Relaxed structures: NaLaHf2O6

Hydrostatic pressure was applied to NaLaHf2O6. The atoms and the lattice relaxed at each pressure.

NaLaHf2O6 (P4/mmm), at 3 GPa, relaxed in PBE (VASP):
{"group": "P4/mmm", "cell": {"a": 4.058, "c": 8.249}, "sites": [["Hf", "2h", 0.5, 0.5, 0.2455], ["La", "1b", 0, 0, 0.5], ["Na", "1a", 0, 0, 0], ["O", "1c", 0.5, 0.5, 0], ["O", "1d", 0.5, 0.5, 0.5], ["O", "4i", 0, 0.5, 0.2798]]}

NaLaHf2O6 (P4/mmm), at 6 GPa, relaxed in PBE (VASP):
{"group": "P4/mmm", "cell": {"a": 4.034, "c": 8.212}, "sites": [["Hf", "2h", 0.5, 0.5, 0.2452], ["La", "1b", 0, 0, 0.5], ["Na", "1a", 0, 0, 0], ["O", "1c", 0.5, 0.5, 0], ["O", "1d", 0.5, 0.5, 0.5], ["O", "4i", 0, 0.5, 0.2798]]}

NaLaHf2O6 (P4/mmm), at 9 GPa, relaxed in PBE (VASP):
{"group": "P4/mmm", "cell": {"a": 4.012, "c": 8.178}, "sites": [["Hf", "2h", 0.5, 0.5, 0.2448], ["La", "1b", 0, 0, 0.5], ["Na", "1a", 0, 0, 0], ["O", "1c", 0.5, 0.5, 0], ["O", "1d", 0.5, 0.5, 0.5], ["O", "4i", 0, 0.5, 0.2798]]}
